Relaxed structures: HfZrTi2O8

In HfZrTi2O8, a fraction x of the Ti atoms was replaced by Ge. Every composition used one cell of 12 atoms with 2 of these sites, and the atoms and the lattice relaxed.

HfZrTi2O8 (P2), relaxed in PBEsol (VASP):
{"group": "P2", "cell": {"a": 5.468, "b": 5.481, "c": 5.746, "beta": 118.02}, "sites": [["Hf", "1b", 0, 0.2564, 0.5], ["O", "2e", 0.2132, 0.259, 0.9111], ["O", "2e", 0.2145, 0.9929, 0.4158], ["O", "2e", 0.3038, 0.5096, 0.5951], ["O", "2e", 0.3065, 0.739, 0.0982], ["Ti", "1c", 0.5, 0.503, 0], ["Ti", "1d", 0.5, 0.746, 0.5], ["Zr", "1a", 0, 0.9935, 0]]}

HfZrTiGeO8 (P2), relaxed in PBEsol (VASP):
{"group": "P2", "cell": {"a": 5.433, "b": 5.452, "c": 5.715, "beta": 117.92}, "sites": [["Ge", "1c", 0.5, 0.5024, 0], ["Hf", "1b", 0, 0.2565, 0.5], ["O", "2e", 0.2128, 0.9928, 0.4128], ["O", "2e", 0.2188, 0.2629, 0.9169], ["O", "2e", 0.3054, 0.7362, 0.0915], ["O", "2e", 0.3093, 0.5095, 0.6056], ["Ti", "1d", 0.5, 0.745, 0.5], ["Zr", "1a", 0, 0.9934, 0]]}

HfZrGe2O8 (P2), relaxed in PBEsol (VASP):
{"group": "P2", "cell": {"a": 5.423, "b": 5.447, "c": 5.637, "beta": 118.33}, "sites": [["Ge", "1c", 0.5, 0.5082, 0], ["Ge", "1d", 0.5, 0.7406, 0.5], ["Hf", "1b", 0, 0.2534, 0.5], ["O", "2e", 0.2185, 0.2656, 0.9182], ["O", "2e", 0.2197, 0.9863, 0.4226], ["O", "2e", 0.306, 0.5095, 0.5952], ["O", "2e", 0.309, 0.7392, 0.0986], ["Zr", "1a", 0, 0.9967, 0]]}

HfZrGe2O8 (P2), relaxed in PBE (CP2K):
{"group": "P2", "cell": {"a": 5.48, "b": 5.502, "c": 5.73, "beta": 118.23}, "sites": [["Ge", "1c", 0.5, 0.5079, 0], ["Ge", "1d", 0.5, 0.7398, 0.5], ["Hf", "1b", 0, 0.2527, 0.5], ["O", "2e", 0.215, 0.2643, 0.9124], ["O", "2e", 0.2165, 0.9888, 0.4191], ["O", "2e", 0.3045, 0.5082, 0.5958], ["O", "2e", 0.3093, 0.7397, 0.1013], ["Zr", "1a", 0, 0.9977, 0]]}
